Relaxed structures: Ga3AsSb2

A uniaxial stress strained Ga3AsSb2 along [010]. Positive strain is tensile. Indices refer to the conventional cell of the ordered crystal (Imm2). On the cubic axes of the simpler crystal in which As and Sb aren't told apart, [010] is of the type <110>. The atoms and the rest of the lattice relaxed, so that the only stress is the imposed one.

Ga3AsSb2 (Imm2), -0.5% uniaxial strain along [010], relaxed in PBE (Quantum ESPRESSO):
{"group": "Imm2", "cell": {"a": 4.295, "b": 12.798, "c": 6.064}, "sites": [["As", "2a", 0, 0, 0.2514], ["Ga", "2b", 0, 0.5, 0.9786], ["Ga", "4d", 0, 0.1578, 0.0104], ["Sb", "4d", 0, 0.3344, 0.2497]]}

Ga3AsSb2 (Imm2), +0.5% uniaxial strain along [010], relaxed in PBE (Quantum ESPRESSO):
{"group": "Imm2", "cell": {"a": 4.294, "b": 12.927, "c": 6.038}, "sites": [["As", "2a", 0, 0, 0.2508], ["Ga", "2b", 0, 0.5, 0.9794], ["Ga", "4d", 0, 0.1578, 0.011], ["Sb", "4d", 0, 0.3343, 0.2489]]}

Ga3AsSb2 (Imm2), +1% uniaxial strain along [010], relaxed in PBE (Quantum ESPRESSO):
{"group": "Imm2", "cell": {"a": 4.293, "b": 12.991, "c": 6.026}, "sites": [["As", "2a", 0, 0, 0.2505], ["Ga", "2b", 0, 0.5, 0.9797], ["Ga", "4d", 0, 0.1578, 0.0113], ["Sb", "4d", 0, 0.3342, 0.2486]]}

Ga3AsSb2 (Imm2), +1% uniaxial strain along [010], other dimensions held, relaxed in PBE (Quantum ESPRESSO):
{"group": "Imm2", "cell": {"a": 4.294, "b": 12.991, "c": 6.051}, "sites": [["As", "2a", 0, 0, 0.2504], ["Ga", "2b", 0, 0.5, 0.9797], ["Ga", "4d", 0, 0.1578, 0.0113], ["Sb", "4d", 0, 0.3342, 0.2487]]}
